Relaxed structures: Mo2ReS6

Biaxial strain was applied to Mo2ReS6 in the (0001) plane. Positive strain is tensile. The atoms and the rest of the lattice relaxed, so that the only stress is the imposed one.

Mo2ReS6 (P3m1), -3% biaxial strain in the (0001) plane, spin-polarized, relaxed in PBE+D3(BJ) (VASP):
{"group": "P3m1", "cell": {"a": 3.064, "c": 18.343}, "sites": [["Mo", "1a", 0, 0, 0.0013], ["Mo", "1c", "2/3", "1/3", 0.3331], ["Re", "1b", "1/3", "2/3", 0.6666], ["S", "1a", 0, 0, 0.5772], ["S", "1a", 0, 0, 0.755], ["S", "1b", "1/3", "2/3", 0.2461], ["S", "1b", "1/3", "2/3", 0.4201], ["S", "1c", "2/3", "1/3", 0.0883], ["S", "1c", "2/3", "1/3", 0.9142]]}

Mo2ReS6 (P3m1), -1.5% biaxial strain in the (0001) plane, spin-polarized, relaxed in PBE+D3(BJ) (VASP):
{"group": "P3m1", "cell": {"a": 3.111, "c": 18.102}, "sites": [["Mo", "1a", 0, 0, 0.0006], ["Mo", "1c", "2/3", "1/3", 0.3338], ["Re", "1b", "1/3", "2/3", 0.6667], ["S", "1a", 0, 0, 0.578], ["S", "1a", 0, 0, 0.7542], ["S", "1b", "1/3", "2/3", 0.2466], ["S", "1b", "1/3", "2/3", 0.421], ["S", "1c", "2/3", "1/3", 0.0878], ["S", "1c", "2/3", "1/3", 0.9133]]}

Mo2ReS6 (P3m1), +1.5% biaxial strain in the (0001) plane, spin-polarized, relaxed in PBE+D3(BJ) (VASP):
{"group": "P3m1", "cell": {"a": 3.206, "c": 17.66}, "sites": [["Mo", "1a", 0, 0, 0.999], ["Mo", "1c", "2/3", "1/3", 0.3348], ["Re", "1b", "1/3", "2/3", 0.6671], ["S", "1a", 0, 0, 0.5814], ["S", "1a", 0, 0, 0.7523], ["S", "1b", "1/3", "2/3", 0.2472], ["S", "1b", "1/3", "2/3", 0.4223], ["S", "1c", "2/3", "1/3", 0.0864], ["S", "1c", "2/3", "1/3", 0.9115]]}

Mo2ReS6 (P3m1), +3% biaxial strain in the (0001) plane, spin-polarized, relaxed in PBE+D3(BJ) (VASP):
{"group": "P3m1", "cell": {"a": 3.253, "c": 17.481}, "sites": [["Mo", "1a", 0, 0, 0.9985], ["Mo", "1c", "2/3", "1/3", 0.3349], ["Re", "1b", "1/3", "2/3", 0.6674], ["S", "1a", 0, 0, 0.583], ["S", "1a", 0, 0, 0.7516], ["S", "1b", "1/3", "2/3", 0.2475], ["S", "1b", "1/3", "2/3", 0.4222], ["S", "1c", "2/3", "1/3", 0.0858], ["S", "1c", "2/3", "1/3", 0.9111]]}

Mo2ReS6 (P3m1), +3% biaxial strain in the (0001) plane, other dimensions held, spin-polarized, relaxed in PBE+D3(BJ) (VASP):
{"group": "P3m1", "cell": {"a": 3.253, "c": 17.858}, "sites": [["Mo", "1a", 0, 0, 0.9983], ["Mo", "1c", "2/3", "1/3", 0.335], ["Re", "1b", "1/3", "2/3", 0.6675], ["S", "1a", 0, 0, 0.5847], ["S", "1a", 0, 0, 0.7501], ["S", "1b", "1/3", "2/3", 0.2492], ["S", "1b", "1/3", "2/3", 0.4207], ["S", "1c", "2/3", "1/3", 0.084], ["S", "1c", "2/3", "1/3", 0.9126]]}
